Relaxed structures: LaSe

In LaSe, a fraction x of the Se atoms was replaced by P. Every composition used one cell of 8 atoms with 4 of these sites, and the atoms and the lattice relaxed.

La2PSe (P4/mmm), relaxed in PBEsol (VASP):
{"group": "P4/mmm", "cell": {"a": 4.241, "c": 5.986}, "sites": [["La", "1a", 0, 0, 0], ["La", "1d", 0.5, 0.5, 0.5], ["P", "1c", 0.5, 0.5, 0], ["Se", "1b", 0, 0, 0.5]]}

La2PSe (P4/mmm), relaxed in LDA (Quantum ESPRESSO):
{"group": "P4/mmm", "cell": {"a": 4.213, "c": 5.949}, "sites": [["La", "1a", 0, 0, 0], ["La", "1d", 0.5, 0.5, 0.5], ["P", "1c", 0.5, 0.5, 0], ["Se", "1b", 0, 0, 0.5]]}

La4P3Se (Pm-3m), relaxed in PBEsol (VASP):
{"group": "Pm-3m", "cell": {"a": 5.983}, "sites": [["La", "1a", 0, 0, 0], ["La", "3c", 0, 0.5, 0.5], ["P", "3d", 0, 0, 0.5], ["Se", "1b", 0.5, 0.5, 0.5]]}
